Monoclinic K2PdS3 from first principles

K2PdS3 was derived from Na2PdO3 (C2/m) by replacing Na by K, then replacing O by S.

Structure relaxed by HSE06 in our DFT code. Also run on that structure: G0W0@r2SCAN (VASP). Relaxed separately: r2SCAN (our DFT code).

Computing times, on virtual CPUs of a shared AMD EPYC server
Method | k-points | One run
HSE06 (our DFT code) | 3×3×3 | 54 s on 2 CPUs
r2SCAN (our DFT code) | 6×6×5 | 3 min on 1 CPU
r2SCAN+rVV10 (our DFT code) | 6×6×5 | 95 s on 1 CPU
DD-RSH-CAM (our DFT code) | 3×3×3 | 74 s on 2 CPUs
G0W0@r2SCAN (VASP) | 3×3×2 | not given
evGW0@r2SCAN (VASP) | 2×2×2 | not given
One run is the wall time to compute the 12-atom cell from scratch, at fixed geometry with those k-points, plus any analysis of its bands, orbitals and charges, which differs between methods. One run of DD-RSH-CAM (our DFT code) leaves out the run for its permittivity. Semilocal runs correct the energies, forces and stresses of HSE06 (our DFT code) for a coarse k-mesh, and a single run's time leaves them out.

The G0W0@r2SCAN k-mesh misses a band edge, which was reached by a step of 0.09 eV along the r2SCAN bands. The formation energy's elemental references include the S8 molecule. The HSE06 k-mesh is coarse, which can put its gap about 0.05 eV off.

The crystal is monoclinic (C2/m). Its primitive cell in extended XYZ format, in Å:
12
Lattice="3.3776 -5.8843 -0.0435 3.3776 5.8843 -0.0435 -2.3625 0 7.1097" pbc="T T T"
S -0.446 0 4.817
S 4.839 0 2.206
S 0.855 2.32 2.25
S 3.538 -2.32 4.772
S 3.538 2.32 4.772
S 0.855 -2.32 2.25
K 0 0 0
K 2.196 0 3.511
K 3.378 -1.763 -0.043
K 3.378 1.763 -0.043
Pd 2.196 -3.919 3.511
Pd 2.196 3.919 3.511

Pd has 6 S at 2.44 to 2.45 Å.

At 0 K, HSE06 finds no imaginary vibration at the zone centre, though PBEsol in our DFT code finds a vibration that is very soft or unstable.

Property | HSE06 | G0W0@r2SCAN | r2SCAN
Band gap (eV) | 1.41 | 1.65 | 0.84
Formation energy (eV/atom) | −0.647 | n/a | −0.752
Volume per atom (Å³) | 23.45 | n/a | 23.48

In HSE06 the gap is indirect. The self-consistent evGW0@r2SCAN in the program VASP gives a band gap of 1.75 eV.